Relaxed structures: In2Ga2Se3Te

One point defect at a time was put into In2Ga2Se3Te: Ga-on-In antisite (site 1 of 4); Te vacancy (site 1 of 2). The perfect cell has 48 atoms. Its lattice was held, and the atoms relaxed.

In2Ga2Se3Te (P3m1), relaxed in r2SCAN+D3(BJ):
{"group": "P3m1", "cell": {"a": 3.969, "c": 33.349}, "sites": [["Ga", "1b", "1/3", "2/3", 0.4706], ["Ga", "1c", "2/3", "1/3", 0.2853], ["Ga", "1c", "2/3", "1/3", 0.7139], ["Ga", "1c", "2/3", "1/3", 0.7871], ["In", "1b", "1/3", "2/3", 0.0354], ["In", "1b", "1/3", "2/3", 0.5488], ["In", "1b", "1/3", "2/3", 0.9519], ["In", "1c", "2/3", "1/3", 0.2071], ["Se", "1a", 0, 0, 0.0741], ["Se", "1a", 0, 0, 0.5874], ["Se", "1a", 0, 0, 0.9132], ["Se", "1b", "1/3", "2/3", 0.1685], ["Se", "1b", "1/3", "2/3", 0.6823], ["Se", "1b", "1/3", "2/3", 0.8186], ["Te", "1a", 0, 0, 0.4314], ["Te", "1b", "1/3", "2/3", 0.3244]]}

In2Ga2Se3Te (P3m1), relaxed in rVV10:
{"group": "P3m1", "cell": {"a": 4.069, "c": 33.016}, "sites": [["Ga", "1b", "1/3", "2/3", 0.5304], ["Ga", "1c", "2/3", "1/3", 0.2118], ["Ga", "1c", "2/3", "1/3", 0.2874], ["Ga", "1c", "2/3", "1/3", 0.7136], ["In", "1b", "1/3", "2/3", 0.0493], ["In", "1b", "1/3", "2/3", 0.4499], ["In", "1b", "1/3", "2/3", 0.9635], ["In", "1c", "2/3", "1/3", 0.7941], ["Se", "1a", 0, 0, 0.0889], ["Se", "1a", 0, 0, 0.4105], ["Se", "1a", 0, 0, 0.9238], ["Se", "1b", "1/3", "2/3", 0.1794], ["Se", "1b", "1/3", "2/3", 0.3199], ["Se", "1b", "1/3", "2/3", 0.8336], ["Te", "1a", 0, 0, 0.5707], ["Te", "1b", "1/3", "2/3", 0.6734]]}

In2Ga2Se3Te (P3m1), relaxed in r2SCAN+rVV10:
{"group": "P3m1", "cell": {"a": 3.968, "c": 33.297}, "sites": [["Ga", "1b", "1/3", "2/3", 0.4706], ["Ga", "1c", "2/3", "1/3", 0.2854], ["Ga", "1c", "2/3", "1/3", 0.7138], ["Ga", "1c", "2/3", "1/3", 0.7871], ["In", "1b", "1/3", "2/3", 0.0354], ["In", "1b", "1/3", "2/3", 0.5489], ["In", "1b", "1/3", "2/3", 0.9518], ["In", "1c", "2/3", "1/3", 0.2071], ["Se", "1a", 0, 0, 0.0743], ["Se", "1a", 0, 0, 0.5877], ["Se", "1a", 0, 0, 0.9129], ["Se", "1b", "1/3", "2/3", 0.1683], ["Se", "1b", "1/3", "2/3", 0.682], ["Se", "1b", "1/3", "2/3", 0.8188], ["Te", "1a", 0, 0, 0.4313], ["Te", "1b", "1/3", "2/3", 0.3247]]}

A neutral Ga-on-In antisite (site 1 of 4) in In2Ga2Se3Te (P3m1), 48-atom cell, relaxed in r2SCAN+D3(BJ):
{"group": "P31m", "cell": {"a": 6.875, "c": 33.349}, "sites": [["Ga", "1a", 0, 0, 0.2129], ["Ga", "1a", 0, 0, 0.2861], ["Ga", "1a", 0, 0, 0.7197], ["Ga", "1a", 0, 0, 0.7935], ["Ga", "2b", "1/3", "2/3", 0.2129], ["Ga", "2b", "1/3", "2/3", 0.2861], ["Ga", "2b", "1/3", "2/3", 0.715], ["Ga", "3c", 0, 0.3333, 0.5302], ["In", "2b", "1/3", "2/3", 0.7927], ["In", "3c", 0, 0.3332, 0.0471], ["In", "3c", 0, 0.3332, 0.9636], ["In", "3c", 0, 0.3333, 0.452], ["Se", "3c", 0, 0.3147, 0.8289], ["Se", "3c", 0, 0.3333, 0.1813], ["Se", "3c", 0, "1/3", 0.3177], ["Se", "3c", 0, 0.6662, 0.9248], ["Se", "3c", 0, 0.6666, 0.0858], ["Se", "3c", 0, 0.6666, 0.4134], ["Te", "3c", 0, 0.3271, 0.6774], ["Te", "3c", 0, 0.6665, 0.5694]]}

A neutral Ga-on-In antisite (site 1 of 4) in In2Ga2Se3Te (P3m1), 48-atom cell, relaxed in rVV10:
{"group": "P31m", "cell": {"a": 7.047, "c": 33.016}, "sites": [["Ga", "1a", 0, 0, 0.2117], ["Ga", "1a", 0, 0, 0.2873], ["Ga", "1a", 0, 0, 0.7187], ["Ga", "1a", 0, 0, 0.7948], ["Ga", "2b", "1/3", "2/3", 0.2117], ["Ga", "2b", "1/3", "2/3", 0.2873], ["Ga", "2b", "1/3", "2/3", 0.7138], ["Ga", "3c", 0, 0.3333, 0.5314], ["In", "2b", "1/3", "2/3", 0.794], ["In", "3c", 0, 0.3331, 0.0482], ["In", "3c", 0, 0.3332, 0.9623], ["In", "3c", 0, 0.3332, 0.4508], ["Se", "3c", 0, 0.3151, 0.8311], ["Se", "3c", 0, 0.3333, 0.1791], ["Se", "3c", 0, "1/3", 0.3198], ["Se", "3c", 0, 0.6661, 0.9226], ["Se", "3c", 0, 0.6665, 0.0879], ["Se", "3c", 0, 0.6666, 0.4113], ["Te", "3c", 0, 0.3272, 0.6753], ["Te", "3c", 0, 0.6665, 0.5717]]}

A neutral Ga-on-In antisite (site 1 of 4) in In2Ga2Se3Te (P3m1), 48-atom cell, relaxed in r2SCAN+rVV10:
{"group": "P31m", "cell": {"a": 6.872, "c": 33.297}, "sites": [["Ga", "1a", 0, 0, 0.2128], ["Ga", "1a", 0, 0, 0.2861], ["Ga", "1a", 0, 0, 0.7197], ["Ga", "1a", 0, 0, 0.7936], ["Ga", "2b", "1/3", "2/3", 0.2128], ["Ga", "2b", "1/3", "2/3", 0.2861], ["Ga", "2b", "1/3", "2/3", 0.7149], ["Ga", "3c", 0, 0.3333, 0.5303], ["In", "2b", "1/3", "2/3", 0.7928], ["In", "3c", 0, 0.3332, 0.9635], ["In", "3c", 0, 0.3332, 0.0471], ["In", "3c", 0, 0.3333, 0.452], ["Se", "3c", 0, 0.3148, 0.8292], ["Se", "3c", 0, 0.3333, 0.181], ["Se", "3c", 0, "1/3", 0.3179], ["Se", "3c", 0, 0.6662, 0.9245], ["Se", "3c", 0, 0.6665, 0.086], ["Se", "3c", 0, 0.6666, 0.4131], ["Te", "3c", 0, 0.327, 0.6773], ["Te", "3c", 0, 0.6665, 0.5697]]}

A neutral Te vacancy (site 1 of 2) in In2Ga2Se3Te (P3m1), 48-atom cell, relaxed in r2SCAN+D3(BJ):
{"group": "P31m", "cell": {"a": 6.875, "c": 33.349}, "sites": [["Ga", "3c", 0, 0.333, 0.214], ["Ga", "3c", 0, 0.3331, 0.2872], ["Ga", "3c", 0, 0.3338, 0.7115], ["Ga", "3c", 0, 0.7325, 0.5341], ["In", "3c", 0, 0.3338, 0.7897], ["In", "3c", 0, 0.6667, 0.9635], ["In", "3c", 0, 0.6667, 0.0471], ["In", "3c", 0, 0.6885, 0.4551], ["Se", "1a", 0, 0, 0.0859], ["Se", "1a", 0, 0, 0.4091], ["Se", "1a", 0, 0, 0.9247], ["Se", "2b", "1/3", "2/3", 0.0859], ["Se", "2b", "1/3", "2/3", 0.4206], ["Se", "2b", "1/3", "2/3", 0.9247], ["Se", "3c", 0, 0.6657, 0.3189], ["Se", "3c", 0, 0.6664, 0.1823], ["Se", "3c", 0, 0.667, 0.8284], ["Te", "2b", "1/3", "2/3", 0.5675], ["Te", "3c", 0, 0.6679, 0.6723]]}

A neutral Te vacancy (site 1 of 2) in In2Ga2Se3Te (P3m1), 48-atom cell, relaxed in rVV10:
{"group": "P31m", "cell": {"a": 7.047, "c": 33.016}, "sites": [["Ga", "3c", 0, 0.3329, 0.2128], ["Ga", "3c", 0, 0.3332, 0.2884], ["Ga", "3c", 0, 0.334, 0.7104], ["Ga", "3c", 0, 0.7289, 0.5356], ["In", "3c", 0, 0.3341, 0.791], ["In", "3c", 0, 0.6667, 0.9624], ["In", "3c", 0, 0.6667, 0.0483], ["In", "3c", 0, 0.6857, 0.4536], ["Se", "1a", 0, 0, 0.0881], ["Se", "1a", 0, 0, 0.4073], ["Se", "1a", 0, 0, 0.9225], ["Se", "2b", "1/3", "2/3", 0.0881], ["Se", "2b", "1/3", "2/3", 0.4176], ["Se", "2b", "1/3", "2/3", 0.9225], ["Se", "3c", 0, 0.6655, 0.3212], ["Se", "3c", 0, 0.6664, 0.1802], ["Se", "3c", 0, 0.6672, 0.8306], ["Te", "2b", "1/3", "2/3", 0.5705], ["Te", "3c", 0, 0.6684, 0.6701]]}

A neutral Te vacancy (site 1 of 2) in In2Ga2Se3Te (P3m1), 48-atom cell, relaxed in r2SCAN+rVV10:
{"group": "P31m", "cell": {"a": 6.872, "c": 33.297}, "sites": [["Ga", "3c", 0, 0.3329, 0.2139], ["Ga", "3c", 0, 0.333, 0.2872], ["Ga", "3c", 0, 0.3338, 0.7115], ["Ga", "3c", 0, 0.7327, 0.5341], ["In", "3c", 0, 0.3338, 0.7898], ["In", "3c", 0, 0.6667, 0.9635], ["In", "3c", 0, 0.6667, 0.0472], ["In", "3c", 0, 0.6883, 0.455], ["Se", "1a", 0, 0, 0.0862], ["Se", "1a", 0, 0, 0.4089], ["Se", "1a", 0, 0, 0.9245], ["Se", "2b", "1/3", "2/3", 0.0862], ["Se", "2b", "1/3", "2/3", 0.4203], ["Se", "2b", "1/3", "2/3", 0.9245], ["Se", "3c", 0, 0.6657, 0.3191], ["Se", "3c", 0, 0.6664, 0.1821], ["Se", "3c", 0, 0.667, 0.8287], ["Te", "2b", "1/3", "2/3", 0.5677], ["Te", "3c", 0, 0.6679, 0.6721]]}
